Crystal record: Ta5Nb4Pt (P4/mmm)

The starting structure is a calculated one from the Alexandria database (agm003639129).

Structure relaxed by r2SCAN in our DFT code. Also run on that structure: the hybrid HSE06 (our DFT code). Relaxed separately: PBEsol (our DFT code) and the machine-learned potential PET-OMat-S.

Computing times, on virtual CPUs of a shared AMD EPYC server
Method | k-points | One run
r2SCAN (our DFT code) | 10×10×2 | 61 s on 1 CPU
r2SCAN (VASP) | 10×10×2 | not given
PBEsol (our DFT code) | 10×10×2 | 54 s on 1 CPU
OFR2 (VASP) | 10×10×2 | not given
r2SCAN+SOC (our DFT code) | 10×10×2 | 74 s on 2 CPUs
HSE06 (our DFT code) | 10×10×2 | 44 s on 6 CPUs
PET-OMat-S | n/a | under 1 s on 1 CPU
One run is the wall time to compute the 10-atom cell from scratch, at fixed geometry with those k-points, plus any analysis of its bands, orbitals and charges, which differs between methods.

HSE06 tends to make a metal's bands too wide and its moments too large, so a GGA is often nearer to measurement. The density of states is a broadened average over interpolated bands, and can be 20% or more from the value at the Fermi level itself.

The crystal is tetragonal, P4/mmm (No. 123), with a = 3.310 Å, c = 16.172 Å. Its sites are Nb 2h (1/2, 1/2, 0.1014), 2h (1/2, 1/2, 0.3052); Ta 1a (0, 0, 0), 2g (0, 0, 0.2053), 2g (0, 0, 0.4026); Pt 1d (1/2, 1/2, 1/2).

At 0 K, PBEsol finds no imaginary vibration at the zone centre, though PET-OMat-S finds it unstable, with imaginary vibration in a supercell of 40 atoms (down to 66i cm⁻¹).

Property | Method and value
Formation energy (eV/atom) | r2SCAN gives −0.145, PBEsol gives −0.138, PET-OMat-S gives −0.129
Volume per atom (Å³) | r2SCAN gives 17.71, PBEsol gives 17.33, PET-OMat-S gives 17.99
Bulk modulus (GPa) | PBEsol gives 209, PET-OMat-S gives 186
Density of states at E_F (states/eV per atom) | r2SCAN gives 1.04, HSE06 gives 0.87, PBEsol gives 1.06
Highest phonon at Γ (cm⁻¹) | PBEsol gives 218, PET-OMat-S gives 208

It has no band gap in r2SCAN, and the states at the Fermi level are mainly Ta d and Nb d. It has none in HSE06 either.